Relaxed structures: YFeNiSi2

Films of YFeNiSi2 with (100) faces were cut to different thicknesses. Each has the bulk's composition, and bare surfaces. The in-plane lattice was held at the bulk's, and all atoms relaxed.

The (100) surface of YFeNiSi2 (I-4m2), 3.8 Å film, relaxed in PBEsol (VASP) (doubtful):
10
Lattice="9.7215 0 0 0 3.8497 0 0 0 14.925" pbc="T T F"
Si 8.64 1.925 5.999
Fe 7.459 0 6.339
Si 1.358 1.925 6.636
Y 4.504 1.925 6.832
Ni 2.343 0 7.133
Ni 7.204 1.925 7.792
Y 9.365 0 8.093
Si 6.218 0 8.289
Fe 2.598 1.925 8.586
Si 3.779 0 8.926

The (100) surface of YFeNiSi2 (I-4m2), 5.8 Å film, relaxed in PBEsol (VASP) (doubtful):
15
Lattice="9.7215 0 0 0 3.8497 0 0 0 16.8499" pbc="T T F"
Si 8.439 1.925 6.378
Si 1.244 1.925 6.499
Y 4.945 1.925 6.525
Fe 7.293 0 6.575
Ni 2.35 0 6.681
Si 3.689 0 8.425
Si 6.111 0 8.425
Y 9.652 0 8.425
Fe 2.479 1.925 8.425
Ni 7.296 1.925 8.425
Ni 2.35 0 10.169
Fe 7.293 0 10.275
Y 4.945 1.925 10.325
Si 1.244 1.925 10.351
Si 8.439 1.925 10.472

The (100) surface of YFeNiSi2 (I-4m2), 7.7 Å film, relaxed in PBEsol (VASP) (doubtful):
20
Lattice="9.7215 0 0 0 3.8497 0 0 0 18.7749" pbc="T T F"
Si 1.278 1.925 6.428
Si 8.383 1.925 6.357
Fe 7.253 0 6.626
Y 4.954 1.925 6.576
Ni 2.372 0 6.664
Y 9.681 0 8.298
Fe 2.481 1.925 8.375
Ni 7.288 1.925 8.446
Si 3.671 0 8.459
Si 6.107 0 8.522
Ni 2.427 0 10.329
Si 1.246 1.925 10.253
Si 8.532 1.925 10.316
Fe 7.342 0 10.4
Y 4.82 1.925 10.477
Fe 2.392 1.925 12.149
Ni 7.233 1.925 12.111
Y 0.093 0 12.199
Si 6.138 0 12.347
Si 3.523 0 12.418
